Relaxed structures: MgRhCo2C

In MgRhCo2C, one Mg atom in 6 was replaced by Li or Al. All runs used one cell of 30 atoms, in which the atoms and the lattice relaxed.

MgRhCo2C (Pmmm), spin-polarized, relaxed in r2SCAN:
{"group": "Pmmm", "cell": {"a": 3.805, "b": 3.807, "c": 4.017}, "sites": [["C", "1h", 0.5, 0.5, 0.5], ["Co", "1d", 0.5, 0, 0.5], ["Co", "1g", 0, 0.5, 0.5], ["Mg", "1a", 0, 0, 0], ["Rh", "1f", 0.5, 0.5, 0]]}

MgRhCo2C (started in Pmmm), spin-polarized, relaxed in PBEsol:
{"group": "P4/mmm", "cell": {"a": 3.746, "c": 4.006}, "sites": [["C", "1d", 0.5, 0.5, 0.5], ["Co", "2e", 0, 0.5, 0.5], ["Mg", "1a", 0, 0, 0], ["Rh", "1c", 0.5, 0.5, 0]]}

Li substituting for Mg in MgRhCo2C (Pmmm), 1 in 6, spin-polarized, relaxed in r2SCAN:
{"group": "C2/m", "cell": {"a": 11.041, "b": 7.578, "c": 8.878, "beta": 111.36}, "sites": [["C", "4e", 0.25, 0.25, 0], ["C", "8j", 0.0831, 0.2494, 0.3322], ["Co", "4f", 0.25, 0.25, 0.5], ["Co", "4i", 0.0828, 0, 0.3338], ["Co", "4i", 0.0828, 0.5, 0.3328], ["Co", "4i", 0.2495, 0.5, 0], ["Co", "8j", 0.0837, 0.2495, 0.8334], ["Li", "2a", 0, 0, 0], ["Mg", "2b", 0, 0.5, 0], ["Mg", "4i", 0.1668, 0.5, 0.6669], ["Mg", "4i", 0.1682, 0, 0.668], ["Rh", "4h", 0, 0.2499, 0.5], ["Rh", "8j", 0.1655, 0.2482, 0.1654]]}

Li substituting for Mg in MgRhCo2C (Pmmm), 1 in 6, spin-polarized, relaxed in PBEsol:
{"group": "C2/m", "cell": {"a": 10.949, "b": 7.474, "c": 8.831, "beta": 111.91}, "sites": [["C", "4e", 0.25, 0.25, 0], ["C", "8j", 0.0832, 0.2496, 0.3323], ["Co", "4f", 0.25, 0.25, 0.5], ["Co", "4i", 0.0821, 0, 0.3333], ["Co", "4i", 0.0825, 0.5, 0.3326], ["Co", "4i", 0.25, 0, 0.9999], ["Co", "8j", 0.0838, 0.2486, 0.8334], ["Li", "2a", 0, 0, 0], ["Mg", "2b", 0, 0.5, 0], ["Mg", "4i", 0.1669, 0.5, 0.6666], ["Mg", "4i", 0.1695, 0, 0.6685], ["Rh", "4h", 0, 0.2494, 0.5], ["Rh", "8j", 0.1642, 0.2462, 0.1642]]}

Al substituting for Mg in MgRhCo2C (Pmmm), 1 in 6, spin-polarized, relaxed in r2SCAN:
{"group": "C2/m", "cell": {"a": 11.06, "b": 7.593, "c": 8.886, "beta": 111.33}, "sites": [["Al", "2a", 0, 0, 0], ["C", "4e", 0.25, 0.25, 0], ["C", "8j", 0.0833, 0.2502, 0.3343], ["Co", "4f", 0.25, 0.25, 0.5], ["Co", "4i", 0.0798, 0, 0.3252], ["Co", "4i", 0.0817, 0.5, 0.3322], ["Co", "4i", 0.2459, 0, 0.9978], ["Co", "8j", 0.0827, 0.2423, 0.8355], ["Mg", "2b", 0, 0.5, 0], ["Mg", "4i", 0.1655, 0.5, 0.6667], ["Mg", "4i", 0.17, 0, 0.6675], ["Rh", "4h", 0, 0.2462, 0.5], ["Rh", "8j", 0.161, 0.242, 0.1611]]}

Al substituting for Mg in MgRhCo2C (Pmmm), 1 in 6, spin-polarized, relaxed in PBEsol:
{"group": "C2/m", "cell": {"a": 10.955, "b": 7.472, "c": 8.834, "beta": 111.98}, "sites": [["Al", "2a", 0, 0, 0], ["C", "4e", 0.25, 0.25, 0], ["C", "8j", 0.0835, 0.2507, 0.3345], ["Co", "4f", 0.25, 0.25, 0.5], ["Co", "4i", 0.0817, 0, 0.3279], ["Co", "4i", 0.0825, 0.5, 0.3311], ["Co", "4i", 0.2478, 0, 0], ["Co", "8j", 0.0822, 0.2445, 0.8359], ["Mg", "2b", 0, 0.5, 0], ["Mg", "4i", 0.1648, 0.5, 0.6658], ["Mg", "4i", 0.1694, 0, 0.668], ["Rh", "4h", 0, 0.2471, 0.5], ["Rh", "8j", 0.163, 0.2435, 0.163]]}
